Relaxed structures: Sn6Ge9Si

One point defect at a time was put into Sn6Ge9Si: Ge vacancy (site 9 of 9); Sn vacancy (site 1 of 6). The perfect cell has 32 atoms. Its lattice was held, and the atoms relaxed.

Sn6Ge9Si (Cm), relaxed in LDA (CP2K):
{"group": "Cm", "cell": {"a": 15.512, "b": 4.145, "c": 14.376, "beta": 117.76}, "sites": [["Ge", "2a", 0.0231, 0, 0.358], ["Ge", "2a", 0.0232, 0, 0.838], ["Ge", "2a", 0.2305, 0.5, 0.1973], ["Ge", "2a", 0.2778, 0.5, 0.0615], ["Ge", "2a", 0.2865, 0, 0.815], ["Ge", "2a", 0.2866, 0, 0.3022], ["Ge", "2a", 0.4656, 0, 0.8887], ["Ge", "2a", 0.467, 0, 0.4097], ["Ge", "2a", 0.4775, 0.5, 0.6503], ["Si", "2a", 0.0276, 0.5, 0.5985], ["Sn", "2a", 0.0404, 0.5, 0.0955], ["Sn", "2a", 0.2111, 0, 0.4288], ["Sn", "2a", 0.2137, 0, 0.9444], ["Sn", "2a", 0.2154, 0.5, 0.6968], ["Sn", "2a", 0.2898, 0.5, 0.5592], ["Sn", "2a", 0.4649, 0.5, 0.1561]]}
